Relaxed structures: Mn3Fe

The outermost plane of Fe on both faces of a (0001) film of Mn3Fe was replaced by Co, Ni or Sn. The film has 24 atoms in its cell. They relaxed, at the in-plane lattice that an earlier step gave it.

A (0001) film of Mn3Fe, about 12 Å thick ({0001} on the underlying hexagonal axes), relaxed in PBEsol:
24
Lattice="4.899 0 0 -2.4495 4.2427 0 0 0 22.7877" pbc="T T F"
Fe 2.45 1.414 6.543
Mn 0 1.416 6.574
Mn -1.223 3.534 6.574
Mn 1.223 3.534 6.574
Mn 1.22 0.704 8.399
Mn 3.679 0.704 8.399
Fe 0 2.828 8.414
Mn 2.45 2.834 8.399
Fe 2.45 1.414 10.426
Mn 0 1.409 10.459
Mn -1.229 3.538 10.459
Mn 1.229 3.538 10.459
Mn 1.22 0.705 12.328
Mn 3.679 0.705 12.328
Mn 2.45 2.834 12.328
Fe 0 2.828 12.361
Mn 0 1.409 14.389
Fe 2.45 1.414 14.373
Mn -1.23 3.538 14.389
Mn 1.23 3.538 14.389
Mn 1.227 0.708 16.213
Mn 3.672 0.708 16.213
Fe 0 2.828 16.245
Mn 2.45 2.826 16.213

A (0001) film of Mn3Fe, about 12 Å thick ({0001} on the underlying hexagonal axes), relaxed in r2SCAN:
24
Lattice="4.899 0 0 -2.4495 4.2427 0 0 0 22.7877" pbc="T T F"
Mn 0 1.418 6.547
Fe 2.45 1.414 6.506
Mn -1.221 3.534 6.547
Mn 1.221 3.534 6.547
Mn 1.222 0.705 8.369
Mn 3.677 0.705 8.369
Fe 0 2.828 8.39
Mn 2.45 2.832 8.369
Fe 2.45 1.414 10.425
Mn 0 1.411 10.46
Mn -1.228 3.537 10.46
Mn 1.228 3.537 10.46
Mn 1.222 0.705 12.327
Mn 3.677 0.705 12.327
Mn 2.45 2.832 12.327
Fe 0 2.828 12.362
Mn 0 1.411 14.419
Fe 2.45 1.414 14.397
Mn -1.228 3.537 14.419
Mn 1.228 3.537 14.419
Mn 1.228 0.709 16.24
Mn 3.671 0.709 16.24
Mn 2.45 2.824 16.24
Fe 0 2.828 16.282

A (0001) film of Mn3Fe, about 12 Å thick ({0001} on the underlying hexagonal axes), with Co for the outermost Fe, relaxed in PBEsol:
24
Lattice="4.899 0 0 -2.4495 4.2427 0 0 0 22.7027" pbc="T T F"
Mn 0 1.411 6.547
Co 2.45 1.414 6.492
Mn -1.227 3.537 6.547
Mn 1.227 3.537 6.547
Mn 1.209 0.698 8.366
Mn 3.69 0.698 8.366
Fe 0 2.828 8.398
Mn 2.45 2.846 8.366
Mn 0 1.406 10.413
Fe 2.45 1.414 10.376
Mn -1.232 3.54 10.413
Mn 1.232 3.54 10.413
Mn 1.218 0.703 12.29
Mn 3.681 0.703 12.29
Fe 0 2.828 12.326
Mn 2.45 2.836 12.29
Mn 0 1.397 14.337
Fe 2.45 1.414 14.305
Mn -1.24 3.544 14.337
Mn 1.24 3.544 14.337
Mn 1.222 0.706 16.156
Mn 3.677 0.706 16.156
Co 0 2.828 16.21
Mn 2.45 2.831 16.156

A (0001) film of Mn3Fe, about 12 Å thick ({0001} on the underlying hexagonal axes), with Co for the outermost Fe, relaxed in r2SCAN:
24
Lattice="4.899 0 0 -2.4495 4.2427 0 0 0 22.7027" pbc="T T F"
Co 2.45 1.414 6.45
Mn 0 1.411 6.521
Mn -1.227 3.537 6.521
Mn 1.227 3.537 6.521
Mn 1.212 0.7 8.336
Mn 3.687 0.7 8.336
Mn 2.45 2.843 8.336
Fe 0 2.828 8.374
Mn 0 1.408 10.413
Fe 2.45 1.414 10.378
Mn -1.23 3.539 10.413
Mn 1.23 3.539 10.413
Mn 1.219 0.704 12.29
Mn 3.68 0.704 12.29
Fe 0 2.828 12.325
Mn 2.45 2.835 12.29
Fe 2.45 1.414 14.329
Mn 0 1.399 14.367
Mn -1.238 3.543 14.367
Mn 1.238 3.543 14.367
Mn 1.222 0.706 16.181
Mn 3.677 0.706 16.181
Mn 2.45 2.832 16.181
Co 0 2.828 16.253

A (0001) film of Mn3Fe, about 12 Å thick ({0001} on the underlying hexagonal axes), with Ni for the outermost Fe, relaxed in PBEsol:
24
Lattice="4.899 0 0 -2.4495 4.2427 0 0 0 22.7027" pbc="T T F"
Ni 2.45 1.414 6.439
Mn 0 1.397 6.559
Mn -1.24 3.544 6.559
Mn 1.24 3.544 6.559
Mn 1.201 0.693 8.376
Mn 3.698 0.693 8.376
Fe 0 2.828 8.432
Mn 2.45 2.856 8.376
Mn 0 1.403 10.399
Fe 2.45 1.414 10.367
Mn -1.235 3.541 10.399
Mn 1.235 3.541 10.399
Mn 1.215 0.701 12.303
Mn 3.684 0.701 12.303
Fe 0 2.828 12.336
Mn 2.45 2.84 12.303
Mn 0 1.387 14.326
Fe 2.45 1.414 14.271
Mn -1.249 3.549 14.326
Mn 1.249 3.549 14.326
Mn 1.21 0.699 16.143
Mn 3.689 0.699 16.143
Mn 2.45 2.846 16.143
Ni 0 2.828 16.263

A (0001) film of Mn3Fe, about 12 Å thick ({0001} on the underlying hexagonal axes), with Ni for the outermost Fe, relaxed in r2SCAN:
24
Lattice="4.899 0 0 -2.4495 4.2427 0 0 0 22.7027" pbc="T T F"
Ni 2.45 1.414 6.396
Mn 0 1.401 6.539
Mn -1.236 3.542 6.539
Mn 1.236 3.542 6.539
Mn 1.2 0.693 8.35
Mn 3.699 0.693 8.35
Mn 2.45 2.857 8.35
Fe 0 2.828 8.418
Mn 0 1.404 10.399
Fe 2.45 1.414 10.37
Mn -1.234 3.541 10.399
Mn 1.234 3.541 10.399
Mn 1.216 0.702 12.304
Mn 3.683 0.702 12.304
Fe 0 2.828 12.332
Mn 2.45 2.839 12.304
Fe 2.45 1.414 14.285
Mn 0 1.386 14.353
Mn -1.25 3.55 14.353
Mn 1.25 3.55 14.353
Mn 1.213 0.7 16.163
Mn 3.686 0.7 16.163
Mn 2.45 2.842 16.163
Ni 0 2.828 16.307

A (0001) film of Mn3Fe, about 12 Å thick ({0001} on the underlying hexagonal axes), with Sn for the outermost Fe, relaxed in PBEsol:
24
Lattice="4.899 0 0 -2.4495 4.2427 0 0 0 22.7027" pbc="T T F"
Sn 2.45 1.414 5.611
Mn 0 1.425 6.593
Mn -1.216 3.53 6.593
Mn 1.216 3.53 6.593
Mn 1.281 0.74 8.395
Mn 3.618 0.74 8.395
Mn 2.45 2.764 8.395
Fe 0 2.828 8.464
Mn 0 1.381 10.368
Fe 2.45 1.414 10.433
Mn -1.253 3.552 10.368
Mn 1.253 3.552 10.368
Mn 1.196 0.691 12.334
Mn 3.703 0.691 12.334
Fe 0 2.828 12.27
Mn 2.45 2.861 12.334
Fe 2.45 1.414 14.239
Mn 0 1.479 14.307
Mn -1.169 3.503 14.307
Mn 1.169 3.503 14.307
Mn 1.234 0.712 16.109
Mn 3.665 0.712 16.109
Mn 2.45 2.818 16.109
Sn 0 2.828 17.092

A (0001) film of Mn3Fe, about 12 Å thick ({0001} on the underlying hexagonal axes), with Sn for the outermost Fe, relaxed in r2SCAN:
24
Lattice="4.899 0 0 -2.4495 4.2427 0 0 0 22.7027" pbc="T T F"
Sn 2.45 1.414 5.558
Mn 0 1.425 6.582
Mn -1.216 3.53 6.582
Mn 1.216 3.53 6.582
Mn 1.296 0.748 8.379
Mn 3.603 0.748 8.379
Mn 2.45 2.746 8.379
Fe 0 2.828 8.457
Mn 0 1.378 10.357
Mn -1.256 3.554 10.357
Mn 1.256 3.554 10.357
Fe 2.45 1.414 10.451
Mn 1.193 0.689 12.346
Mn 3.706 0.689 12.346
Fe 0 2.828 12.252
Mn 2.45 2.865 12.346
Fe 2.45 1.414 14.246
Mn 0 1.497 14.324
Mn -1.153 3.494 14.324
Mn 1.153 3.494 14.324
Mn 1.234 0.712 16.12
Mn 3.665 0.712 16.12
Mn 2.45 2.818 16.12
Sn 0 2.828 17.145
